Relaxed structures: Y2ScInN4

In Y2ScInN4, every Y atom was replaced by Al, Ga or Dy. Each began in the structure of Y2ScInN4, and the atoms and the lattice relaxed within its symmetry.

Ga2ScInN4 (R3m), unstable to distortion according to a learned potential, relaxed in PBEsol (VASP):
{"group": "R3m", "cell": {"a": 3.124, "c": 30.29}, "sites": [["Ga", "3a", 0, 0, 0.2491], ["Ga", "3a", 0, 0, 0.5029], ["In", "3a", 0, 0, 0.7509], ["N", "3a", 0, 0, 0.1311], ["N", "3a", 0, 0, 0.3718], ["N", "3a", 0, 0, 0.6214], ["N", "3a", 0, 0, 0.8761], ["Sc", "3a", 0, 0, 0.9967]]}
